Crystal record: Sc5Bi4S (I4/mmm)

Sc5Bi4S was derived from Sc5Bi4Se (I4/mmm) by replacing Se by S.

Structure relaxed by r2SCAN in the program VASP. Relaxed separately: PBEsol (VASP), the machine-learned potential SevenNet-0 and BEEF-vdW (VASP).

Computing times, on virtual CPUs of a shared Intel Xeon server
Method | k-points | One run
r2SCAN (VASP) | 7×7×7 | 3.2 min on 6 CPUs
PBEsol (VASP) | 7×7×7 | 3.8 min on 2 CPUs
BEEF-vdW (VASP) | 7×7×7 | 2.8 min on 8 CPUs
SevenNet-0 | n/a | under 1 s on 1 CPU
One run is the wall time to compute the 10-atom cell from scratch, at fixed geometry with those k-points, plus any analysis of its bands, orbitals and charges, which differs between methods.

A machine-learned potential finds that this structure, once disturbed, distorts and gains at least 6 meV per atom. The formation energy's elemental references include the S8 molecule. BEEF-vdW is a GGA with nonlocal correlation for dispersion forces, fitted with surface chemistry in mind. The density of states is a broadened average over interpolated bands, and can be 20% or more from the value at the Fermi level itself.

The crystal is tetragonal, I4/mmm (No. 139), with a = 4.166 Å, c = 29.297 Å. Its sites are Sc 2a (0, 0, 0), 4e (0, 0, 0.2020), 4e (0, 0, 0.4119); S 2b (0, 0, 1/2); Bi 4e (0, 0, 0.0990), 4e (0, 0, 0.3046).

At 0 K, SevenNet-0 finds it unstable, with imaginary vibration at the zone centre (down to 100i cm⁻¹).

Property | r2SCAN | PBEsol | SevenNet-0 | BEEF-vdW
Formation energy (eV/atom) | −1.038 | −0.918 | −0.907 | n/a
Volume per atom (Å³) | 25.43 | 24.47 | 25.77 | 26.06
Bulk modulus (GPa) | n/a | n/a | 58 | n/a
Density of states at E_F (states/eV per atom) | 0.28 | 0.32 | n/a | 0.34

It has no band gap in r2SCAN, and the states at the Fermi level are mainly Sc d.